Relaxed structures: CuCrSnS4

Shear strain was applied to CuCrSnS4 between [100] and [001]. The strain is the decrease of the right angle between them, in hundredths of a radian. Indices refer to the conventional cell of the ordered crystal (Imma). On the cubic axes of the simpler crystal in which Cr and Sn aren't told apart, [001] is of the type <100> and [100] is of the type <110>. Only the atoms relaxed in the strained cells.

CuCrSnS4 (Imma), +1.5% shear strain between [100] and [001], spin-polarized, relaxed in PBEsol (GPAW):
{"group": "C2/m", "cell": {"a": 12.212, "b": 7.244, "c": 6.998, "beta": 124.1}, "sites": [["Cr", "2a", 0, 0, 0], ["Cr", "2c", 0, 0, 0.5], ["Cu", "4i", 0.1166, 0.5, 0.369], ["S", "4i", 0.2339, 0, 0.24], ["S", "4i", 0.234, 0, 0.7276], ["S", "8j", 0.001, 0.229, 0.251], ["Sn", "4e", 0.25, 0.25, 0]]}

CuCrSnS4 (Imma), +3% shear strain between [100] and [001], spin-polarized, relaxed in PBEsol (GPAW):
{"group": "C2/m", "cell": {"a": 12.126, "b": 7.244, "c": 6.999, "beta": 123.52}, "sites": [["Cr", "2a", 0, 0, 0], ["Cr", "2c", 0, 0, 0.5], ["Cu", "4i", 0.1165, 0.5, 0.3713], ["S", "4i", 0.234, 0, 0.2399], ["S", "4i", 0.234, 0, 0.7275], ["S", "8j", 0.001, 0.229, 0.251], ["Sn", "4e", 0.25, 0.25, 0]]}

CuCrSnS4 (Imma), +4.5% shear strain between [100] and [001], spin-polarized, relaxed in PBEsol (GPAW):
{"group": "C2/m", "cell": {"a": 12.04, "b": 7.244, "c": 7.0, "beta": 122.93}, "sites": [["Cr", "2a", 0, 0, 0], ["Cr", "2c", 0, 0, 0.5], ["Cu", "4i", 0.1165, 0.5, 0.3736], ["S", "4i", 0.234, 0, 0.2397], ["S", "4i", 0.2341, 0, 0.7275], ["S", "8j", 0.001, 0.229, 0.2511], ["Sn", "4e", 0.25, 0.25, 0]]}
